Relaxed structures: MoSTe

In MoSTe, every Mo atom was replaced by Hf, W or Re. Each began in the structure of MoSTe, and the atoms and the lattice relaxed within its symmetry.

MoSTe (P63mc), relaxed in PBE+D3(BJ) (GPAW):
{"group": "P6_3mc", "cell": {"a": 3.313, "c": 12.733}, "sites": [["Mo", "2b", "1/3", "2/3", 0.7384], ["S", "2b", "1/3", "2/3", 0.1225], ["Te", "2b", "1/3", "2/3", 0.389]]}

WSTe (P63mc), relaxed in PBE+D3(BJ) (GPAW):
{"group": "P6_3mc", "cell": {"a": 3.314, "c": 12.81}, "sites": [["S", "2b", "1/3", "2/3", 0.1225], ["Te", "2b", "1/3", "2/3", 0.3889], ["W", "2b", "1/3", "2/3", 0.7386]]}

HfSTe (P63mc), held on the lattice of MoSTe, relaxed in PBE+D3(BJ) (GPAW):
{"group": "P6_3mc", "cell": {"a": 3.313, "c": 12.731}, "sites": [["Hf", "2b", "1/3", "2/3", 0.7339], ["S", "2b", "1/3", "2/3", 0.1117], ["Te", "2b", "1/3", "2/3", 0.4044]]}
